Relaxed structures: Sr2ScVO6

In Sr2ScVO6, every V atom was replaced by As, Nb or Ta. Each began in the structure of Sr2ScVO6, and the atoms and the lattice relaxed within its symmetry.

Sr2ScVO6 (P4/mmm), unstable to distortion according to a learned potential, relaxed in PBEsol (VASP):
{"group": "P4/mmm", "cell": {"a": 3.962, "c": 7.82}, "sites": [["O", "2e", 0, 0.5, 0.5], ["O", "2f", 0, 0.5, 0], ["O", "2h", 0.5, 0.5, 0.2718], ["Sc", "1c", 0.5, 0.5, 0], ["Sr", "2g", 0, 0, 0.2425], ["V", "1d", 0.5, 0.5, 0.5]]}

Sr2ScTaO6 (P4/mmm), held on the lattice of Sr2ScVO6, relaxed in PBEsol (VASP):
{"group": "P4/mmm", "cell": {"a": 3.962, "c": 7.82}, "sites": [["O", "2e", 0, 0.5, 0.5], ["O", "2f", 0, 0.5, 0], ["O", "2h", 0.5, 0.5, 0.2577], ["Sc", "1c", 0.5, 0.5, 0], ["Sr", "2g", 0, 0, 0.2218], ["Ta", "1d", 0.5, 0.5, 0.5]]}
